Computed properties of SrNiAl2 (R-3m)

The starting structure is a calculated one from the Alexandria database (agm003169289).

We optimised the atoms and lattice with plane-wave r2SCAN in our DFT code, keeping the symmetry. We then ran the hybrid HSE06 (our DFT code) on the result. For comparison we relaxed it with PBEsol (our DFT code) and the machine-learned potential MACE-MPA-0.

Computing times, on virtual CPUs of a shared AMD EPYC server
Method | k-points | One run
r2SCAN (our DFT code) | 11×11×11 | 37 s on 1 CPU
r2SCAN (VASP) | 11×11×11 | not given
PBEsol (our DFT code) | 11×11×11 | 25 s on 1 CPU
OFR2 (VASP) | 11×11×11 | not given
r2SCAN (our DFT code, second run) | 11×11×11 | 19 s on 1 CPU
HSE06 (our DFT code) | 10×10×10 | 25 s on 8 CPUs
MACE-MPA-0 | n/a | under 1 s on 1 CPU
One run is the wall time to compute the 4-atom cell from scratch, at fixed geometry with those k-points, plus any analysis of its bands, orbitals and charges, which differs between methods.

The properties listed below are for a state with no moment on Ni. The Fermi velocity is from interpolated bands, which at times puts it 10 to 20% too low. HSE06 tends to make a metal's bands too wide and its moments too large, so a GGA is often nearer to measurement. The density of states is a broadened average over interpolated bands, and can be 20% or more from the value at the Fermi level itself.

The crystal is trigonal (R-3m). Its primitive cell in JSON:
{"lattice_angstrom": [[2.1009, -3.6388, 0.0], [-2.1009, -3.6388, 0.0], [0.0, 2.4259, -5.7412]], "species": ["Al", "Al", "Ni", "Sr"], "fractional": [[0.806, 0.806, 0.4181], [0.194, 0.194, 0.5819], [0.5, 0.5, 0.5], [0.0, 0.0, 0.0]]}

Property | r2SCAN | HSE06 | PBEsol | MACE-MPA-0
Formation energy (eV/atom) | −0.371 | n/a | −0.335 | −0.373
Volume per atom (Å³) | 21.95 | n/a | 21.40 | 22.53
Bulk modulus (GPa) | n/a | n/a | 58 | 60
Density of states at E_F (states/eV per atom) | 0.69 | 0.60 | 0.76 | n/a
Shear modulus (GPa) | n/a | n/a | 36 | 33
Debye temperature from elasticity (K) | n/a | n/a | 360 | 352
Highest phonon at Γ (cm⁻¹) | n/a | n/a | 366 | 334
Mean Fermi velocity (10⁵ m/s) | 4.1 | 5.0 | 4.0 | n/a

It has no band gap in r2SCAN. It has none in HSE06 either.

At 0 K, PBEsol finds no imaginary vibration at the zone centre.